Relaxed structures: Hf2SSe3

In Hf2SSe3, one Hf atom in 8 (next to 3 S and 3 Se) was replaced by V, Nb or Ta. All runs used one cell of 24 atoms, in which the atoms and the lattice relaxed.

V substituting for Hf (next to 3 S and 3 Se) in Hf2SSe3 (P3m1), 1 in 8, spin-polarized, relaxed in r2SCAN+D3(BJ) (VASP):
{"group": "P3m1", "cell": {"a": 7.361, "c": 12.184}, "sites": [["Hf", "1a", 0, 0, 0.9974], ["Hf", "3d", 0.0007, 0.5003, 0.5103], ["Hf", "3d", 0.5, 0.0001, 0.9973], ["S", "1c", "2/3", "1/3", 0.6227], ["S", "3d", 0.1611, 0.3222, 0.6176], ["Se", "1b", "1/3", "2/3", 0.3774], ["Se", "1b", "1/3", "2/3", 0.8671], ["Se", "1c", "2/3", "1/3", 0.1274], ["Se", "3d", 0.1667, 0.3334, 0.1271], ["Se", "3d", 0.3244, 0.1622, 0.3806], ["Se", "3d", 0.3331, 0.1666, 0.8675], ["V", "1a", 0, 0, 0.5068]]}

V substituting for Hf (next to 3 S and 3 Se) in Hf2SSe3 (P3m1), 1 in 8, spin-polarized, relaxed in rev-vdW-DF2 (VASP):
{"group": "P3m1", "cell": {"a": 7.34, "c": 12.107}, "sites": [["Hf", "1a", 0, 0, 0.9979], ["Hf", "3d", 0.002, 0.501, 0.5114], ["Hf", "3d", 0.5, 0, 0.9978], ["S", "1c", "2/3", "1/3", 0.6254], ["S", "3d", 0.1589, 0.3179, 0.6192], ["Se", "1b", "1/3", "2/3", 0.3747], ["Se", "1b", "1/3", "2/3", 0.8645], ["Se", "1c", "2/3", "1/3", 0.1312], ["Se", "3d", 0.1667, 0.3333, 0.1308], ["Se", "3d", 0.3236, 0.1618, 0.3774], ["Se", "3d", 0.3331, 0.1665, 0.865], ["V", "1a", 0, 0, 0.5015]]}

Nb substituting for Hf (next to 3 S and 3 Se) in Hf2SSe3 (P3m1), 1 in 8, spin-polarized, relaxed in r2SCAN+D3(BJ) (VASP):
{"group": "P3m1", "cell": {"a": 7.384, "c": 12.213}, "sites": [["Hf", "1a", 0, 0, 0.9977], ["Hf", "3d", 0.0013, 0.5007, 0.51], ["Hf", "3d", 0.5, 0, 0.9976], ["Nb", "1a", 0, 0, 0.5039], ["S", "1c", "2/3", "1/3", 0.6216], ["S", "3d", 0.1638, 0.3276, 0.6204], ["Se", "1b", "1/3", "2/3", 0.3782], ["Se", "1b", "1/3", "2/3", 0.8685], ["Se", "1c", "2/3", "1/3", 0.1266], ["Se", "3d", 0.1667, 0.3333, 0.1266], ["Se", "3d", 0.3309, 0.1655, 0.3779], ["Se", "3d", 0.3332, 0.1666, 0.8687]]}

Nb substituting for Hf (next to 3 S and 3 Se) in Hf2SSe3 (P3m1), 1 in 8, spin-polarized, relaxed in rev-vdW-DF2 (VASP):
{"group": "P3m1", "cell": {"a": 7.363, "c": 12.142}, "sites": [["Hf", "1a", 0, 0, 0.9978], ["Hf", "3d", 0.0014, 0.5007, 0.5103], ["Hf", "3d", 0.5, 0, 0.9977], ["Nb", "1a", 0, 0, 0.5034], ["S", "1c", "2/3", "1/3", 0.6242], ["S", "3d", 0.1631, 0.3261, 0.6227], ["Se", "1b", "1/3", "2/3", 0.3752], ["Se", "1b", "1/3", "2/3", 0.8656], ["Se", "1c", "2/3", "1/3", 0.1298], ["Se", "3d", 0.1667, 0.3333, 0.1298], ["Se", "3d", 0.3305, 0.1652, 0.3748], ["Se", "3d", 0.3332, 0.1666, 0.8659]]}

Ta substituting for Hf (next to 3 S and 3 Se) in Hf2SSe3 (P3m1), 1 in 8, spin-polarized, relaxed in r2SCAN+D3(BJ) (VASP):
{"group": "P3m1", "cell": {"a": 7.374, "c": 12.23}, "sites": [["Hf", "1a", 0, 0, 0.9976], ["Hf", "3d", 0.0007, 0.5004, 0.5097], ["Hf", "3d", 0.5, 0, 0.9975], ["S", "1c", "2/3", "1/3", 0.622], ["S", "3d", 0.1622, 0.3243, 0.6203], ["Se", "1b", "1/3", "2/3", 0.3786], ["Se", "1b", "1/3", "2/3", 0.8683], ["Se", "1c", "2/3", "1/3", 0.1265], ["Se", "3d", 0.1667, 0.3335, 0.1265], ["Se", "3d", 0.329, 0.1645, 0.3781], ["Se", "3d", 0.3332, 0.1666, 0.8687], ["Ta", "1a", 0, 0, 0.5045]]}

Ta substituting for Hf (next to 3 S and 3 Se) in Hf2SSe3 (P3m1), 1 in 8, spin-polarized, relaxed in rev-vdW-DF2 (VASP):
{"group": "P3m1", "cell": {"a": 7.351, "c": 12.164}, "sites": [["Hf", "1a", 0, 0, 0.9979], ["Hf", "3d", 0.0007, 0.5003, 0.5099], ["Hf", "3d", 0.5, 0, 0.9976], ["S", "1c", "2/3", "1/3", 0.6248], ["S", "3d", 0.1615, 0.323, 0.6227], ["Se", "1b", "1/3", "2/3", 0.3755], ["Se", "1b", "1/3", "2/3", 0.8655], ["Se", "1c", "2/3", "1/3", 0.1297], ["Se", "3d", 0.1668, 0.3335, 0.1298], ["Se", "3d", 0.3286, 0.1643, 0.375], ["Se", "3d", 0.3331, 0.1666, 0.8658], ["Ta", "1a", 0, 0, 0.5045]]}
